Relaxed structures: RbC8

A uniaxial stress strained RbC8 along [0001]. Positive strain is tensile. The atoms and the rest of the lattice relaxed, so that the only stress is the imposed one.

RbC8 (P6/mmm), relaxed in LDA (VASP) (doubtful):
{"group": "P6/mmm", "cell": {"a": 4.933, "c": 5.509}, "sites": [["C", "2c", "1/3", "2/3", 0], ["C", "6l", 0.1666, 0.3332, 0], ["Rb", "1b", 0, 0, 0.5]]}

RbC8 (P6/mmm), -2% uniaxial strain along [0001], relaxed in LDA (VASP):
{"group": "P6/mmm", "cell": {"a": 4.936, "c": 5.399}, "sites": [["C", "2c", "1/3", "2/3", 0], ["C", "6l", 0.1667, 0.3333, 0], ["Rb", "1b", 0, 0, 0.5]]}

RbC8 (P6/mmm), -1% uniaxial strain along [0001], relaxed in LDA (VASP):
{"group": "P6/mmm", "cell": {"a": 4.934, "c": 5.454}, "sites": [["C", "2c", "1/3", "2/3", 0], ["C", "6l", 0.1666, 0.3333, 0], ["Rb", "1b", 0, 0, 0.5]]}

RbC8 (P6/mmm), +1% uniaxial strain along [0001], relaxed in LDA (VASP):
{"group": "P6/mmm", "cell": {"a": 4.932, "c": 5.564}, "sites": [["C", "2c", "1/3", "2/3", 0], ["C", "6l", 0.1666, 0.3332, 0], ["Rb", "1b", 0, 0, 0.5]]}

RbC8 (P6/mmm), +2% uniaxial strain along [0001], relaxed in LDA (VASP) (doubtful):
{"group": "P6/mmm", "cell": {"a": 4.932, "c": 5.619}, "sites": [["C", "2c", "1/3", "2/3", 0], ["C", "6l", 0.1666, 0.3332, 0], ["Rb", "1b", 0, 0, 0.5]]}

RbC8 (P6/mmm), +2% uniaxial strain along [0001], other dimensions held, relaxed in LDA (VASP):
{"group": "P6/mmm", "cell": {"a": 4.933, "c": 5.619}, "sites": [["C", "2c", "1/3", "2/3", 0], ["C", "6l", 0.1666, 0.3332, 0], ["Rb", "1b", 0, 0, 0.5]]}
